Relaxed structures: Li2Ga

In Li2Ga, one Ga atom in 12 was replaced by Zn, Ge or Hg. All runs used one cell of 36 atoms, in which the atoms and the lattice relaxed.

Li2Ga (Cmcm), relaxed in r2SCAN (GPAW):
{"group": "Cmcm", "cell": {"a": 4.528, "b": 9.493, "c": 4.329}, "sites": [["Ga", "4c", 0, 0.0762, 0.25], ["Li", "4c", 0, 0.2397, 0.75], ["Li", "4c", 0, 0.4127, 0.25]]}

Zn substituting for Ga in Li2Ga (Cmcm), 1 in 12, relaxed in PBEsol (GPAW):
{"group": "Imm2", "cell": {"a": 8.654, "b": 13.516, "c": 9.425}, "sites": [["Ga", "2b", 0, 0.5, 0.2977], ["Ga", "4c", 0.249, 0, 0.9496], ["Ga", "4d", 0, 0.169, 0.2962], ["Ga", "4d", 0, 0.333, 0.7966], ["Ga", "8e", 0.2491, 0.1657, 0.454], ["Li", "2a", 0, 0, 0.1193], ["Li", "2a", 0, 0, 0.4564], ["Li", "2b", 0, 0.5, 0.6166], ["Li", "2b", 0, 0.5, 0.9615], ["Li", "4c", 0.2485, 0.5, 0.7889], ["Li", "4c", 0.2489, 0, 0.6353], ["Li", "4d", 0, 0.166, 0.6173], ["Li", "4d", 0, 0.1671, 0.9617], ["Li", "4d", 0, 0.3337, 0.4639], ["Li", "4d", 0, 0.3343, 0.1151], ["Li", "8e", 0.2468, 0.3312, 0.2879], ["Li", "8e", 0.2487, 0.1656, 0.132], ["Zn", "2a", 0, 0, 0.8039]]}

Ge substituting for Ga in Li2Ga (Cmcm), 1 in 12, relaxed in PBEsol (GPAW):
{"group": "Imm2", "cell": {"a": 8.605, "b": 13.435, "c": 9.491}, "sites": [["Ga", "2a", 0, 0, 0.4563], ["Ga", "4c", 0.2469, 0, 0.2942], ["Ga", "4d", 0, 0.1658, 0.9527], ["Ga", "4d", 0, 0.3345, 0.453], ["Ga", "8e", 0.25, 0.1674, 0.7977], ["Ge", "2b", 0, 0.5, 0.9534], ["Li", "2a", 0, 0, 0.1319], ["Li", "2a", 0, 0, 0.7876], ["Li", "2b", 0, 0.5, 0.2888], ["Li", "2b", 0, 0.5, 0.6343], ["Li", "4c", 0.249, 0.5, 0.4617], ["Li", "4c", 0.2494, 0.5, 0.1175], ["Li", "4d", 0, 0.1678, 0.2887], ["Li", "4d", 0, 0.1679, 0.6347], ["Li", "4d", 0, 0.3342, 0.1314], ["Li", "4d", 0, 0.3346, 0.7911], ["Li", "8e", 0.2497, 0.1655, 0.4613], ["Li", "8e", 0.2498, 0.1677, 0.1155]]}

Hg substituting for Ga in Li2Ga (Cmcm), 1 in 12, relaxed in PBEsol (GPAW) (doubtful):
{"group": "Imm2", "cell": {"a": 8.692, "b": 13.543, "c": 9.466}, "sites": [["Ga", "2a", 0, 0, 0.4522], ["Ga", "4c", 0.2433, 0, 0.2927], ["Ga", "4d", 0, 0.1683, 0.9528], ["Ga", "4d", 0, 0.3319, 0.4534], ["Ga", "8e", 0.2495, 0.3331, 0.2976], ["Hg", "2b", 0, 0.5, 0.9578], ["Li", "2a", 0, 0, 0.126], ["Li", "2a", 0, 0, 0.7936], ["Li", "2b", 0, 0.5, 0.2883], ["Li", "2b", 0, 0.5, 0.6327], ["Li", "4c", 0.2448, 0, 0.6201], ["Li", "4c", 0.2467, 0.5, 0.4613], ["Li", "4d", 0, 0.1649, 0.2874], ["Li", "4d", 0, 0.1653, 0.6342], ["Li", "4d", 0, 0.3316, 0.7855], ["Li", "4d", 0, 0.3318, 0.1362], ["Li", "8e", 0.2487, 0.1666, 0.4616], ["Li", "8e", 0.2494, 0.3332, 0.6163]]}

Hg substituting for Ga in Li2Ga (Cmcm), 1 in 12, relaxed in r2SCAN (GPAW):
{"group": "Imm2", "cell": {"a": 8.709, "b": 13.628, "c": 9.514}, "sites": [["Ga", "2a", 0, 0, 0.4503], ["Ga", "4c", 0.2424, 0, 0.2939], ["Ga", "4d", 0, 0.1685, 0.9513], ["Ga", "4d", 0, 0.3317, 0.452], ["Ga", "8e", 0.2494, 0.3335, 0.2991], ["Hg", "2b", 0, 0.5, 0.9572], ["Li", "2a", 0, 0, 0.1268], ["Li", "2a", 0, 0, 0.7943], ["Li", "2b", 0, 0.5, 0.288], ["Li", "2b", 0, 0.5, 0.6342], ["Li", "4c", 0.2441, 0, 0.6183], ["Li", "4c", 0.246, 0.5, 0.4619], ["Li", "4d", 0, 0.1647, 0.2868], ["Li", "4d", 0, 0.1651, 0.6359], ["Li", "4d", 0, 0.3316, 0.7852], ["Li", "4d", 0, 0.3317, 0.1377], ["Li", "8e", 0.248, 0.1668, 0.4617], ["Li", "8e", 0.2493, 0.3332, 0.6151]]}
